Computed properties of NbSnO4 (R-3m)

NbSnO4 was derived from HfZrO4 (R-3m; itself made from ZrO2 by substitution) by replacing Zr by Sn, then replacing Hf by Nb.

We optimised the atoms and lattice with plane-wave PBEsol in VASP, keeping the symmetry. For comparison we relaxed it with the machine-learned potential SevenNet-l3i5.

Computing times, on virtual CPUs of a shared server
Method | k-points | One run
PBEsol (VASP) | 13×13×13 | 4.3 min on 1 CPU
SevenNet-l3i5 | n/a | under 1 s on 1 CPU
One run is the wall time to compute the 6-atom cell from scratch, at fixed geometry with those k-points, plus any analysis of its bands, orbitals and charges, which differs between methods.

A machine-learned potential finds that this structure, once disturbed, distorts and gains at least 140 meV per atom. The density of states is a broadened average over interpolated bands, and can be 20% or more from the value at the Fermi level itself.

data_NbSnO4
_symmetry_space_group_name_H-M 'R-3m'
_symmetry_Int_Tables_number 166
_cell_length_a 3.585
_cell_length_b 3.585
_cell_length_c 17.372
_cell_angle_alpha 90
_cell_angle_beta 90
_cell_angle_gamma 120
loop_
_atom_site_label
_atom_site_fract_x
_atom_site_fract_y
_atom_site_fract_z
O1 0 0 0.3688
O2 0 0 0.1184
Sn1 0 0 0.5
Nb1 0 0 0

Method | Formation energy (eV/atom) | Volume per atom (Å³) | Bulk modulus (GPa) | Density of states at E_F (states/eV per atom)
PBEsol | −2.084 | 10.74 | n/a | 0.31
SevenNet-l3i5 | −1.876 | 11.45 | 129 | n/a

It has no band gap in PBEsol, and the states at the Fermi level are mainly Nb d and Sn s.

At 0 K, SevenNet-l3i5 finds it unstable, with imaginary vibration in a supercell of 48 atoms (down to 226i cm⁻¹).